Relaxed structures: BaMg2LaFe

Biaxial strain was applied to BaMg2LaFe in the (001) plane. Positive strain is tensile. Indices refer to the conventional cell of the ordered crystal (P4/mmm). The atoms and the rest of the lattice relaxed, so that the only stress is the imposed one.

BaMg2LaFe (P4/mmm), relaxed in r2SCAN (VASP):
{"group": "P4/mmm", "cell": {"a": 5.393, "c": 4.882}, "sites": [["Ba", "1a", 0, 0, 0], ["Fe", "1d", 0.5, 0.5, 0.5], ["La", "1c", 0.5, 0.5, 0], ["Mg", "2e", 0, 0.5, 0.5]]}

BaMg2LaFe (P4/mmm), relaxed in TM (VASP):
{"group": "P4/mmm", "cell": {"a": 5.31, "c": 4.893}, "sites": [["Ba", "1a", 0, 0, 0], ["Fe", "1d", 0.5, 0.5, 0.5], ["La", "1c", 0.5, 0.5, 0], ["Mg", "2e", 0, 0.5, 0.5]]}

BaMg2LaFe (P4/mmm), -2% biaxial strain in the (001) plane, relaxed in r2SCAN (VASP):
{"group": "P4/mmm", "cell": {"a": 5.285, "c": 4.919}, "sites": [["Ba", "1a", 0, 0, 0], ["Fe", "1d", 0.5, 0.5, 0.5], ["La", "1c", 0.5, 0.5, 0], ["Mg", "2e", 0, 0.5, 0.5]]}

BaMg2LaFe (P4/mmm), -2% biaxial strain in the (001) plane, relaxed in PBEsol (VASP):
{"group": "P4/mmm", "cell": {"a": 5.2, "c": 4.884}, "sites": [["Ba", "1a", 0, 0, 0], ["Fe", "1d", 0.5, 0.5, 0.5], ["La", "1c", 0.5, 0.5, 0], ["Mg", "2e", 0, 0.5, 0.5]]}

BaMg2LaFe (P4/mmm), -2% biaxial strain in the (001) plane, relaxed in TM (VASP):
{"group": "P4/mmm", "cell": {"a": 5.204, "c": 4.928}, "sites": [["Ba", "1a", 0, 0, 0], ["Fe", "1d", 0.5, 0.5, 0.5], ["La", "1c", 0.5, 0.5, 0], ["Mg", "2e", 0, 0.5, 0.5]]}

BaMg2LaFe (P4/mmm), -1% biaxial strain in the (001) plane, relaxed in r2SCAN (VASP):
{"group": "P4/mmm", "cell": {"a": 5.339, "c": 4.901}, "sites": [["Ba", "1a", 0, 0, 0], ["Fe", "1d", 0.5, 0.5, 0.5], ["La", "1c", 0.5, 0.5, 0], ["Mg", "2e", 0, 0.5, 0.5]]}

BaMg2LaFe (P4/mmm), -1% biaxial strain in the (001) plane, relaxed in PBEsol (VASP):
{"group": "P4/mmm", "cell": {"a": 5.253, "c": 4.866}, "sites": [["Ba", "1a", 0, 0, 0], ["Fe", "1d", 0.5, 0.5, 0.5], ["La", "1c", 0.5, 0.5, 0], ["Mg", "2e", 0, 0.5, 0.5]]}

BaMg2LaFe (P4/mmm), -1% biaxial strain in the (001) plane, relaxed in TM (VASP):
{"group": "P4/mmm", "cell": {"a": 5.258, "c": 4.91}, "sites": [["Ba", "1a", 0, 0, 0], ["Fe", "1d", 0.5, 0.5, 0.5], ["La", "1c", 0.5, 0.5, 0], ["Mg", "2e", 0, 0.5, 0.5]]}

BaMg2LaFe (P4/mmm), +1% biaxial strain in the (001) plane, relaxed in r2SCAN (VASP):
{"group": "P4/mmm", "cell": {"a": 5.447, "c": 4.863}, "sites": [["Ba", "1a", 0, 0, 0], ["Fe", "1d", 0.5, 0.5, 0.5], ["La", "1c", 0.5, 0.5, 0], ["Mg", "2e", 0, 0.5, 0.5]]}

BaMg2LaFe (P4/mmm), +1% biaxial strain in the (001) plane, relaxed in PBEsol (VASP):
{"group": "P4/mmm", "cell": {"a": 5.36, "c": 4.831}, "sites": [["Ba", "1a", 0, 0, 0], ["Fe", "1d", 0.5, 0.5, 0.5], ["La", "1c", 0.5, 0.5, 0], ["Mg", "2e", 0, 0.5, 0.5]]}

BaMg2LaFe (P4/mmm), +2% biaxial strain in the (001) plane, relaxed in r2SCAN (VASP):
{"group": "P4/mmm", "cell": {"a": 5.501, "c": 4.845}, "sites": [["Ba", "1a", 0, 0, 0], ["Fe", "1d", 0.5, 0.5, 0.5], ["La", "1c", 0.5, 0.5, 0], ["Mg", "2e", 0, 0.5, 0.5]]}

BaMg2LaFe (P4/mmm), +2% biaxial strain in the (001) plane, relaxed in PBEsol (VASP):
{"group": "P4/mmm", "cell": {"a": 5.413, "c": 4.814}, "sites": [["Ba", "1a", 0, 0, 0], ["Fe", "1d", 0.5, 0.5, 0.5], ["La", "1c", 0.5, 0.5, 0], ["Mg", "2e", 0, 0.5, 0.5]]}

BaMg2LaFe (P4/mmm), +2% biaxial strain in the (001) plane, relaxed in TM (VASP):
{"group": "P4/mmm", "cell": {"a": 5.417, "c": 4.857}, "sites": [["Ba", "1a", 0, 0, 0], ["Fe", "1d", 0.5, 0.5, 0.5], ["La", "1c", 0.5, 0.5, 0], ["Mg", "2e", 0, 0.5, 0.5]]}

BaMg2LaFe (P4/mmm), +2% biaxial strain in the (001) plane, other dimensions held, relaxed in r2SCAN (VASP):
{"group": "P4/mmm", "cell": {"a": 5.501, "c": 4.882}, "sites": [["Ba", "1a", 0, 0, 0], ["Fe", "1d", 0.5, 0.5, 0.5], ["La", "1c", 0.5, 0.5, 0], ["Mg", "2e", 0, 0.5, 0.5]]}

BaMg2LaFe (P4/mmm), +2% biaxial strain in the (001) plane, other dimensions held, relaxed in PBEsol (VASP):
{"group": "P4/mmm", "cell": {"a": 5.413, "c": 4.848}, "sites": [["Ba", "1a", 0, 0, 0], ["Fe", "1d", 0.5, 0.5, 0.5], ["La", "1c", 0.5, 0.5, 0], ["Mg", "2e", 0, 0.5, 0.5]]}

BaMg2LaFe (P4/mmm), +2% biaxial strain in the (001) plane, other dimensions held, relaxed in TM (VASP):
{"group": "P4/mmm", "cell": {"a": 5.417, "c": 4.893}, "sites": [["Ba", "1a", 0, 0, 0], ["Fe", "1d", 0.5, 0.5, 0.5], ["La", "1c", 0.5, 0.5, 0], ["Mg", "2e", 0, 0.5, 0.5]]}
